Computed properties of CdGeAs4P2 (P-6m2)

CdGeAs4P2 was modelled from CdGeAs4N2 (P-6m2; itself made from V2GaN by substitution) by replacing N by P.

VASP relaxed the cell in PBEsol, with PBE PAW potentials (P, Ge_d, As, Cd), a 520 eV cutoff, Gaussian smearing of 0.1 eV. A copy was also relaxed with the machine-learned potential MACE-MPA-0.

Computing times, on virtual CPUs of a shared server
Method | k-points | One run
PBEsol (VASP) | 14×14×2 | 3.9 min on 1 CPU
r2SCAN+rVV10 (VASP) | 14×14×2 | 7.9 min on 4 CPUs
MACE-MPA-0 | n/a | under 1 s on 1 CPU
One run is the wall time to compute the 8-atom cell from scratch, at fixed geometry with those k-points, plus any analysis of its bands, orbitals and charges, which differs between methods.

The cell's proportions changed by 63% as it relaxed. A machine-learned potential finds that this structure, once disturbed, distorts and gains at least 76 meV per atom. The density of states is a broadened average over interpolated bands, and can be 20% or more from the value at the Fermi level itself. The formation energy's elemental references include orthorhombic P.

The crystal is hexagonal (P-6m2). Its primitive cell in extended XYZ format, in Å:
8
Lattice="3.6259 0 0 -1.813 3.1401 0 0 0 13.1702" pbc="T T T"
P 0 0 3.207
P 0 0 9.963
Ge 1.813 1.047 0
As 1.813 1.047 4.602
As 0 2.093 1.665
As 0 2.093 11.505
As 1.813 1.047 8.568
Cd 0 2.093 6.585

Formation energy (eV/atom): PBEsol gives 0.126, MACE-MPA-0 gives 0.173
Volume per atom (Å³): PBEsol gives 18.74, MACE-MPA-0 gives 20.02
Density of states at E_F (states/eV per atom): PBEsol gives 0.42

It has no band gap in PBEsol.

At 0 K, MACE-MPA-0 finds a vibration that is very soft or unstable. In PBEsol it is unstable against its elements.